Relaxed structures: Mg4ZnCd3In4

In Mg4ZnCd3In4, every In atom was replaced by Al, Ga or Hg. Each began in the structure of Mg4ZnCd3In4, and the atoms and the lattice relaxed within its symmetry.

Mg4ZnCd3In4 (P-43m), relaxed in LDA (VASP):
{"group": "P-43m", "cell": {"a": 6.489}, "sites": [["Cd", "3c", 0, 0.5, 0.5], ["In", "4e", 0.2406, 0.2406, 0.7594], ["Mg", "4e", 0.2428, 0.2428, 0.2428], ["Zn", "1a", 0, 0, 0]]}

Mg4ZnCd3In4 (P-43m), relaxed in r2SCAN+SOC (our DFT code):
{"group": "P-43m", "cell": {"a": 6.609}, "sites": [["Cd", "3c", 0, 0.5, 0.5], ["In", "4e", 0.2408, 0.2408, 0.7592], ["Mg", "4e", 0.2419, 0.2419, 0.2419], ["Zn", "1a", 0, 0, 0]]}

Mg4ZnCd3In4 (P-43m), relaxed in MS-PBEl (VASP):
{"group": "P-43m", "cell": {"a": 6.633}, "sites": [["Cd", "3c", 0, 0.5, 0.5], ["In", "4e", 0.2406, 0.2406, 0.7594], ["Mg", "4e", 0.2431, 0.2431, 0.2431], ["Zn", "1a", 0, 0, 0]]}

Mg4ZnCd3In4 (P-43m), relaxed in HSEsol (our DFT code):
{"group": "P-43m", "cell": {"a": 6.575}, "sites": [["Cd", "3c", 0, 0.5, 0.5], ["In", "4e", 0.2409, 0.2409, 0.7591], ["Mg", "4e", 0.2425, 0.2425, 0.2425], ["Zn", "1a", 0, 0, 0]]}

Mg4ZnCd3Al4 (P-43m), relaxed in PBEsol (our DFT code):
{"group": "P-43m", "cell": {"a": 6.348}, "sites": [["Al", "4e", 0.2402, 0.2402, 0.7598], ["Cd", "3c", 0, 0.5, 0.5], ["Mg", "4e", 0.2418, 0.2418, 0.2418], ["Zn", "1a", 0, 0, 0]]}

Mg4ZnCd3Al4 (P-43m), relaxed in r2SCAN+SOC (our DFT code):
{"group": "P-43m", "cell": {"a": 6.37}, "sites": [["Al", "4e", 0.2399, 0.2399, 0.7601], ["Cd", "3c", 0, 0.5, 0.5], ["Mg", "4e", 0.2413, 0.2413, 0.2413], ["Zn", "1a", 0, 0, 0]]}

Mg4ZnCd3Al4 (P-43m), relaxed in MS-PBEl (VASP):
{"group": "P-43m", "cell": {"a": 6.401}, "sites": [["Al", "4e", 0.2403, 0.2403, 0.7597], ["Cd", "3c", 0, 0.5, 0.5], ["Mg", "4e", 0.242, 0.242, 0.242], ["Zn", "1a", 0, 0, 0]]}

Mg4ZnCd3Al4 (P-43m), relaxed in HSEsol (our DFT code):
{"group": "P-43m", "cell": {"a": 6.354}, "sites": [["Al", "4e", 0.2403, 0.2403, 0.7597], ["Cd", "3c", 0, 0.5, 0.5], ["Mg", "4e", 0.2416, 0.2416, 0.2416], ["Zn", "1a", 0, 0, 0]]}

Mg4ZnCd3Al4 (P-43m), relaxed in HSE06 (our DFT code):
{"group": "P-43m", "cell": {"a": 6.412}, "sites": [["Al", "4e", 0.24, 0.24, 0.76], ["Cd", "3c", 0, 0.5, 0.5], ["Mg", "4e", 0.2412, 0.2412, 0.2412], ["Zn", "1a", 0, 0, 0]]}

Mg4ZnCd3Ga4 (P-43m), unstable to distortion according to a learned potential, relaxed in PBEsol (our DFT code):
{"group": "P-43m", "cell": {"a": 6.326}, "sites": [["Cd", "3c", 0, 0.5, 0.5], ["Ga", "4e", 0.2388, 0.2388, 0.7612], ["Mg", "4e", 0.2406, 0.2406, 0.2406], ["Zn", "1a", 0, 0, 0]]}

Mg4ZnCd3Ga4 (P-43m), unstable to distortion according to a learned potential, relaxed in r2SCAN+SOC (our DFT code):
{"group": "P-43m", "cell": {"a": 6.342}, "sites": [["Cd", "3c", 0, 0.5, 0.5], ["Ga", "4e", 0.2388, 0.2388, 0.7612], ["Mg", "4e", 0.2399, 0.2399, 0.2399], ["Zn", "1a", 0, 0, 0]]}

Mg4ZnCd3Ga4 (P-43m), unstable to distortion according to a learned potential, relaxed in MS-PBEl (VASP):
{"group": "P-43m", "cell": {"a": 6.362}, "sites": [["Cd", "3c", 0, 0.5, 0.5], ["Ga", "4e", 0.239, 0.239, 0.761], ["Mg", "4e", 0.241, 0.241, 0.241], ["Zn", "1a", 0, 0, 0]]}

Mg4ZnCd3Ga4 (P-43m), unstable to distortion according to a learned potential, relaxed in HSEsol (our DFT code):
{"group": "P-43m", "cell": {"a": 6.326}, "sites": [["Cd", "3c", 0, 0.5, 0.5], ["Ga", "4e", 0.239, 0.239, 0.761], ["Mg", "4e", 0.2405, 0.2405, 0.2405], ["Zn", "1a", 0, 0, 0]]}

Mg4ZnCd3Ga4 (P-43m), unstable to distortion according to a learned potential, relaxed in HSE06 (our DFT code):
{"group": "P-43m", "cell": {"a": 6.404}, "sites": [["Cd", "3c", 0, 0.5, 0.5], ["Ga", "4e", 0.2387, 0.2387, 0.7613], ["Mg", "4e", 0.2401, 0.2401, 0.2401], ["Zn", "1a", 0, 0, 0]]}

Mg4ZnCd3Hg4 (P-43m), unstable to distortion according to a learned potential, relaxed in PBEsol (our DFT code):
{"group": "P-43m", "cell": {"a": 6.516}, "sites": [["Cd", "3c", 0, 0.5, 0.5], ["Hg", "4e", 0.239, 0.239, 0.761], ["Mg", "4e", 0.2417, 0.2417, 0.2417], ["Zn", "1a", 0, 0, 0]]}

Mg4ZnCd3Hg4 (P-43m), unstable to distortion according to a learned potential, relaxed in LDA (VASP):
{"group": "P-43m", "cell": {"a": 6.435}, "sites": [["Cd", "3c", 0, 0.5, 0.5], ["Hg", "4e", 0.2386, 0.2386, 0.7614], ["Mg", "4e", 0.2418, 0.2418, 0.2418], ["Zn", "1a", 0, 0, 0]]}

Mg4ZnCd3Hg4 (P-43m), unstable to distortion according to a learned potential, relaxed in r2SCAN+SOC (our DFT code):
{"group": "P-43m", "cell": {"a": 6.53}, "sites": [["Cd", "3c", 0, 0.5, 0.5], ["Hg", "4e", 0.2383, 0.2383, 0.7617], ["Mg", "4e", 0.2404, 0.2404, 0.2404], ["Zn", "1a", 0, 0, 0]]}

Mg4ZnCd3Hg4 (P-43m), unstable to distortion according to a learned potential, relaxed in MS-PBEl (VASP):
{"group": "P-43m", "cell": {"a": 6.569}, "sites": [["Cd", "3c", 0, 0.5, 0.5], ["Hg", "4e", 0.2385, 0.2385, 0.7615], ["Mg", "4e", 0.2413, 0.2413, 0.2413], ["Zn", "1a", 0, 0, 0]]}

Mg4ZnCd3Hg4 (P-43m), unstable to distortion according to a learned potential, relaxed in HSEsol (our DFT code):
{"group": "P-43m", "cell": {"a": 6.521}, "sites": [["Cd", "3c", 0, 0.5, 0.5], ["Hg", "4e", 0.2392, 0.2392, 0.7608], ["Mg", "4e", 0.2418, 0.2418, 0.2418], ["Zn", "1a", 0, 0, 0]]}

Mg4ZnCd3Hg4 (P-43m), unstable to distortion according to a learned potential, relaxed in HSE06 (our DFT code):
{"group": "P-43m", "cell": {"a": 6.617}, "sites": [["Cd", "3c", 0, 0.5, 0.5], ["Hg", "4e", 0.2391, 0.2391, 0.7609], ["Mg", "4e", 0.2414, 0.2414, 0.2414], ["Zn", "1a", 0, 0, 0]]}

Mg4ZnCd3Hg4 (P-43m), held on the lattice of Mg4ZnCd3In4, relaxed in r2SCAN (our DFT code):
{"group": "P-43m", "cell": {"a": 6.614}, "sites": [["Cd", "3c", 0, 0.5, 0.5], ["Hg", "4e", 0.2382, 0.2382, 0.7618], ["Mg", "4e", 0.2402, 0.2402, 0.2402], ["Zn", "1a", 0, 0, 0]]}

Mg4ZnCd3Hg4 (P-43m), held on the lattice of Mg4ZnCd3In4, relaxed in PBEsol (our DFT code):
{"group": "P-43m", "cell": {"a": 6.579}, "sites": [["Cd", "3c", 0, 0.5, 0.5], ["Hg", "4e", 0.2388, 0.2388, 0.7612], ["Mg", "4e", 0.2413, 0.2413, 0.2413], ["Zn", "1a", 0, 0, 0]]}

Mg4ZnCd3Hg4 (P-43m), held on the lattice of Mg4ZnCd3In4, relaxed in r2SCAN+SOC (our DFT code):
{"group": "P-43m", "cell": {"a": 6.609}, "sites": [["Cd", "3c", 0, 0.5, 0.5], ["Hg", "4e", 0.2378, 0.2378, 0.7622], ["Mg", "4e", 0.2398, 0.2398, 0.2398], ["Zn", "1a", 0, 0, 0]]}

Mg4ZnCd3Hg4 (P-43m), held on the lattice of Mg4ZnCd3In4, relaxed in MS-PBEl (VASP):
{"group": "P-43m", "cell": {"a": 6.633}, "sites": [["Cd", "3c", 0, 0.5, 0.5], ["Hg", "4e", 0.2382, 0.2382, 0.7618], ["Mg", "4e", 0.2409, 0.2409, 0.2409], ["Zn", "1a", 0, 0, 0]]}

Mg4ZnCd3Hg4 (P-43m), held on the lattice of Mg4ZnCd3In4, relaxed in HSEsol (our DFT code):
{"group": "P-43m", "cell": {"a": 6.575}, "sites": [["Cd", "3c", 0, 0.5, 0.5], ["Hg", "4e", 0.2391, 0.2391, 0.7609], ["Mg", "4e", 0.2415, 0.2415, 0.2415], ["Zn", "1a", 0, 0, 0]]}

Mg4ZnCd3Hg4 (P-43m), held on the lattice of Mg4ZnCd3In4, relaxed in HSE06 (our DFT code):
{"group": "P-43m", "cell": {"a": 6.662}, "sites": [["Cd", "3c", 0, 0.5, 0.5], ["Hg", "4e", 0.239, 0.239, 0.761], ["Mg", "4e", 0.2412, 0.2412, 0.2412], ["Zn", "1a", 0, 0, 0]]}
